Relaxed structures: MnFe

Films of MnFe with (10-10) faces were cut to different thicknesses. Each has the bulk's composition, and bare surfaces. The in-plane lattice was held at the bulk's, and all atoms relaxed.

MnFe (P-3m1), relaxed in PBEsol:
{"group": "P-3m1", "cell": {"a": 2.441, "c": 7.792}, "sites": [["Fe", "2d", "1/3", "2/3", 0.6241], ["Mn", "2d", "1/3", "2/3", 0.1288]]}

The (10-10) surface of MnFe (P-3m1), 4.2 Å film, spin-polarized, relaxed in PBEsol (doubtful):
8
Lattice="2.4409 0 0 0 7.7933 0 0 0 15.8193" pbc="T T F"
Fe 1.22 2.943 6.566
Mn 1.22 6.816 6.632
Mn 0 1.004 7.133
Fe 0 4.869 7.197
Fe 0 2.924 8.622
Mn 0 6.789 8.686
Mn 1.22 0.977 9.187
Fe 1.22 4.85 9.253

The (10-10) surface of MnFe (P-3m1), 6.3 Å film, spin-polarized, relaxed in PBEsol (doubtful):
12
Lattice="2.4409 0 0 0 7.7933 0 0 0 17.9337" pbc="T T F"
Fe 1.22 2.945 6.578
Mn 1.22 6.823 6.572
Mn 0 0.997 7.163
Fe 0 4.891 7.187
Fe 0 2.918 8.628
Mn 0 6.8 8.622
Mn 1.22 0.993 9.312
Fe 1.22 4.875 9.306
Fe 1.22 2.902 10.747
Mn 1.22 6.796 10.771
Mn 0 0.97 11.362
Fe 0 4.848 11.356

The (10-10) surface of MnFe (P-3m1), 8.5 Å film, spin-polarized, relaxed in PBEsol (doubtful):
16
Lattice="2.4409 0 0 0 7.7933 0 0 0 20.0482" pbc="T T F"
Fe 1.22 2.948 6.561
Mn 1.22 6.823 6.565
Mn 0 1.001 7.161
Fe 0 4.885 7.198
Fe 0 2.937 8.618
Mn 0 6.794 8.638
Mn 1.22 0.991 9.265
Fe 1.22 4.878 9.329
Fe 1.22 2.915 10.72
Mn 1.22 6.803 10.783
Mn 0 1 11.411
Fe 0 4.856 11.43
Fe 0 2.908 12.85
Mn 0 6.792 12.887
Mn 1.22 0.97 13.484
Fe 1.22 4.845 13.487
